Relaxed structures: Au2Cu13

Films of Au2Cu13 were cut with (001), (010) or (100) faces. Each has the bulk's composition, and bare surfaces. Indices refer to the conventional cell of the ordered crystal (P-1). On the cubic axes of the simpler crystal in which Cu and Au aren't told apart, (001) is of the type {311}, (010) is of the type {431} and (100) is of the type {431}. The in-plane lattice was held at the bulk's, and all atoms relaxed.

The (001) surface of Au2Cu13 (P-1), 11.0 Å film, relaxed in r2SCAN:
30
Lattice="5.8191 0.0165 0 -0.5932 5.7299 0 0 0 22.9409" pbc="T T F"
Cu 4.674 0.972 6.68
Cu 0.683 2.957 6.699
Cu 2.223 4.979 6.667
Au 4.038 3.359 7.278
Cu 0.033 5.265 7.591
Cu 2.329 1.397 7.655
Cu 0.054 1.685 8.719
Cu 1.813 3.661 8.742
Cu 3.465 5.602 8.746
Cu 1.801 0.213 9.845
Cu 3.489 2.075 9.834
Au 5.257 4.012 9.846
Cu 5.215 0.59 10.886
Cu 1.249 2.437 10.881
Cu 2.888 4.373 10.934
Cu 2.969 0.874 12.007
Cu 4.609 2.81 12.06
Cu 0.643 4.657 12.055
Au 0.601 1.235 13.095
Cu 2.368 3.172 13.107
Cu 4.057 5.034 13.096
Cu 4.045 1.587 14.199
Cu -0.015 3.546 14.222
Cu 1.8 5.375 14.194
Cu 3.529 3.85 15.286
Cu -0.587 5.696 15.35
Au 1.82 1.888 15.663
Cu 5.175 2.29 16.242
Cu 3.635 0.268 16.274
Cu 1.184 4.275 16.261

The (001) surface of Au2Cu13 (P-1), 11.0 Å film, relaxed in PBEsol:
30
Lattice="5.7903 0.0169 0 -0.5898 5.7043 0 0 0 22.9409" pbc="T T F"
Cu 4.652 0.968 6.695
Cu 0.677 2.942 6.715
Cu 2.22 4.948 6.684
Au 4.021 3.336 7.332
Cu 0.034 5.238 7.609
Cu 2.317 1.388 7.667
Cu 0.05 1.678 8.733
Cu 1.8 3.644 8.755
Cu 3.447 5.576 8.758
Cu 3.472 2.068 9.837
Au 5.231 3.997 9.85
Cu 1.788 0.212 9.854
Cu 5.192 0.586 10.892
Cu 1.238 2.427 10.889
Cu 2.875 4.352 10.937
Cu 2.954 0.872 12.004
Cu 0.637 4.638 12.049
Cu 4.591 2.797 12.052
Au 0.598 1.227 13.091
Cu 2.357 3.156 13.104
Cu 4.041 5.012 13.087
Cu 4.029 1.58 14.186
Cu -0.011 3.529 14.208
Cu 1.792 5.352 14.183
Cu 3.512 3.836 15.274
Cu -0.585 5.673 15.332
Au 1.808 1.888 15.609
Cu 5.152 2.282 16.226
Cu 1.177 4.256 16.246
Cu 3.609 0.276 16.257

The (010) surface of Au2Cu13 (P-1), 10.8 Å film, relaxed in r2SCAN:
30
Lattice="5.7605 0.0186 0 -2.2942 5.9305 0 0 0 23.3973" pbc="T T F"
Au -0.033 2.353 6.538
Cu 0.548 4.856 7.03
Cu 3.413 1.387 7.324
Cu 3.992 3.951 7.64
Cu 1.141 0.464 7.931
Cu 1.758 3.004 8.294
Cu 2.307 5.501 8.619
Cu -0.594 2.053 8.999
Cu -0.002 4.586 9.356
Cu 2.806 1.131 9.689
Cu 3.391 3.69 10.024
Cu 0.545 0.25 10.355
Cu 1.174 2.749 10.756
Cu 1.751 5.221 11.125
Au 4.539 1.793 11.505
Au -0.603 4.431 11.892
Cu 2.186 1.003 12.272
Cu 2.763 3.475 12.642
Cu 5.686 0.043 13.042
Cu 0.546 2.534 13.373
Cu 1.131 5.093 13.708
Cu 3.939 1.638 14.041
Cu -1.23 4.152 14.398
Cu 1.63 0.722 14.779
Cu 2.179 3.22 15.103
Cu 2.796 5.76 15.466
Cu -0.055 2.273 15.757
Cu 0.524 4.837 16.073
Cu 3.389 1.368 16.367
Au 3.97 3.871 16.859

The (010) surface of Au2Cu13 (P-1), 10.8 Å film, relaxed in PBEsol:
30
Lattice="5.7347 0.018 0 -2.2844 5.9011 0 0 0 23.3973" pbc="T T F"
Au -0.035 2.324 6.568
Cu 0.543 4.816 7.043
Cu 3.391 1.373 7.336
Cu 3.97 3.921 7.649
Cu 1.133 0.451 7.945
Cu 1.746 2.981 8.308
Cu 2.294 5.471 8.628
Cu -0.597 2.038 9.014
Cu -0.006 4.555 9.365
Cu 2.793 1.119 9.702
Cu 3.375 3.668 10.033
Cu 0.541 0.246 10.366
Cu 1.166 2.733 10.762
Cu 1.74 5.199 11.126
Au 4.518 1.788 11.508
Au -0.6 4.405 11.889
Cu 2.179 0.994 12.271
Cu 2.752 3.459 12.635
Cu 5.663 0.046 13.032
Cu 0.543 2.524 13.364
Cu 1.126 5.074 13.695
Cu 3.924 1.638 14.032
Cu -1.219 4.137 14.383
Cu 1.625 0.722 14.77
Cu 2.173 3.211 15.089
Cu 2.786 5.742 15.452
Cu -0.051 2.272 15.748
Cu 0.528 4.819 16.061
Cu 3.376 1.376 16.354
Au 3.954 3.869 16.829

The (100) surface of Au2Cu13 (P-1), 10.7 Å film, relaxed in r2SCAN:
30
Lattice="6.3588 0.0138 0 -2.1356 5.4131 0 0 0 23.4125" pbc="T T F"
Cu 2.174 0.673 6.691
Cu 4.348 2.211 7.026
Cu -0.089 3.751 7.272
Cu 2.103 5.253 7.643
Cu -0.003 1.17 7.912
Au 2.134 2.74 8.123
Cu 4.201 4.235 8.596
Cu 2.079 0.203 9.072
Cu 4.191 1.595 9.429
Au -0.077 3.084 9.801
Cu 2.102 4.587 10.114
Cu -0.024 0.542 10.474
Cu 2.116 2.022 10.855
Cu 4.12 3.55 11.122
Cu -0.059 4.999 11.566
Cu 4.203 0.962 11.847
Cu 0.024 2.412 12.29
Cu 2.028 3.939 12.557
Cu 4.168 5.42 12.938
Cu 2.042 1.374 13.299
Au 4.221 2.878 13.612
Cu -0.047 4.367 13.984
Cu 4.201 0.345 14.341
Cu -0.057 1.727 14.816
Au 2.01 3.221 15.289
Cu 4.147 4.792 15.501
Cu 2.041 0.709 15.769
Cu 4.233 2.21 16.141
Cu -0.203 3.751 16.386
Cu 1.97 5.289 16.721

The (100) surface of Au2Cu13 (P-1), 10.7 Å film, relaxed in PBEsol:
30
Lattice="6.3278 0.014 0 -2.125 5.3863 0 0 0 23.4125" pbc="T T F"
Cu 2.16 0.672 6.708
Cu 4.315 2.196 7.042
Cu -0.089 3.727 7.287
Cu 2.088 5.217 7.661
Cu -0.007 1.16 7.928
Au 2.118 2.718 8.153
Cu 4.177 4.204 8.613
Cu 2.066 0.197 9.082
Cu 4.17 1.587 9.437
Au -0.077 3.066 9.804
Cu 2.088 4.56 10.122
Cu -0.025 0.54 10.477
Cu 2.103 2.013 10.856
Cu 4.105 3.529 11.128
Cu -0.06 4.97 11.565
Cu 4.184 0.962 11.847
Cu 0.019 2.403 12.285
Cu 2.021 3.919 12.556
Cu 4.15 5.393 12.935
Cu 2.036 1.372 13.29
Au 4.201 2.866 13.609
Cu -0.045 4.345 13.975
Cu 4.183 0.349 14.33
Cu -0.053 1.728 14.8
Au 2.007 3.214 15.26
Cu 4.132 4.772 15.485
Cu 2.036 0.715 15.751
Cu 4.213 2.205 16.125
Cu -0.191 3.737 16.37
Cu 1.964 5.26 16.705
